Relaxed structures: CdSnF6

In CdSnF6, one Cd atom in 4 was replaced by Ga or In. All runs used one cell of 32 atoms, in which the atoms and the lattice relaxed.

Ga substituting for Cd in CdSnF6 (R-3), 1 in 4, relaxed in PBEsol (VASP) (doubtful):
{"group": "R-3", "cell": {"a": 10.659, "c": 14.637}, "sites": [["Cd", "9d", 0, 0.5, 0.5], ["F", "18f", 0.0031, 0.8495, 0.9203], ["F", "18f", 0.0048, 0.6852, 0.7323], ["F", "18f", 0.0186, 0.8295, 0.2494], ["F", "18f", 0.0384, 0.1646, 0.4233], ["Ga", "3b", 0, 0, 0.5], ["Sn", "3a", 0, 0, 0], ["Sn", "9e", 0, 0.5, 0]]}

In substituting for Cd in CdSnF6 (R-3), 1 in 4, spin-polarized, relaxed in PBEsol (VASP):
{"group": "R-3", "cell": {"a": 10.786, "c": 14.796}, "sites": [["Cd", "9d", 0, 0.5, 0.5], ["F", "18f", 0.0082, 0.3204, 0.2574], ["F", "18f", 0.0106, 0.855, 0.9217], ["F", "18f", 0.0118, 0.8225, 0.2546], ["F", "18f", 0.0252, 0.1719, 0.4158], ["In", "3b", 0, 0, 0.5], ["Sn", "3a", 0, 0, 0], ["Sn", "9e", 0, 0.5, 0]]}
